Crystal record: Li2MgZrSe3S (Pm)

Li2MgZrSe3S was built from Li2MgZrSe4 (P2/m) by replacing 25% of the Se by S in an ordered pattern.

Method
VASP relaxed the cell in PBEsol, with PBE PAW potentials (Li_sv, Mg, S, Se, Zr_sv), a 520 eV cutoff, Gaussian smearing of 0.02 eV. That geometry also served for G0W0@HSE06 (VASP). A copy was also relaxed with the machine-learned potential PET-MAD-S 1.6.

Computing times, on virtual CPUs of a shared AMD EPYC server
Method | k-points | One run
PBEsol (VASP) | 4×7×4 | 1.8 min on 1 CPU
HSE06 (VASP) | 3×4×3 | 5.1 min on 12 CPUs
G0W0@HSE06 (VASP) | 2×4×2 | 28 min on 16 CPUs
PET-MAD-S 1.6 | n/a | under 1 s on 1 CPU
One run is the wall time to compute the 8-atom cell from scratch, at fixed geometry with those k-points, plus any analysis of its bands, orbitals and charges, which differs between methods. Semilocal runs correct the energies, forces and stresses of HSE06 (VASP) for a coarse k-mesh, and a single run's time leaves them out.

The G0W0@HSE06 gap is rough, as its basis and k-mesh aren't fully converged. The formation energy's elemental references include the S8 molecule.

Structure
The crystal is monoclinic (Pm). Its primitive cell in JSON:
{"lattice_angstrom": [[6.5371, 0.0, -0.0037], [0.0, 3.7935, 0.0], [-2.1499, 0.0, 6.2349]], "species": ["Li", "Li", "Mg", "S", "Se", "Se", "Se", "Zr"], "fractional": [[0.0128, 0.0, 0.9924], [0.4849, 0.5, 0.99], [0.0061, 0.5, 0.5101], [0.2491, 0.0, 0.7331], [0.7491, 0.0, 0.2601], [0.2529, 0.5, 0.252], [0.7456, 0.5, 0.7579], [0.4996, 0.0, 0.5046]]}

Properties
Method | Band gap (eV) | Formation energy (eV/atom) | Volume per atom (Å³) | Bulk modulus (GPa)
PBEsol | 0.41 | −1.351 | 19.32 | 50
G0W0@HSE06 | 1.63 | n/a | n/a | n/a
PET-MAD-S 1.6 | n/a | −1.562 | 19.91 | 48

In PBEsol the gap is direct; the valence edge is mainly Se p; the conduction edge is mainly Zr d.

Stability
At 0 K, PBEsol finds no imaginary vibration at the zone centre. Its PBEsol energy of mixing from Li2MgZrSe4 and Li2MgZrS4 in the P2/m structure is +10 meV/atom.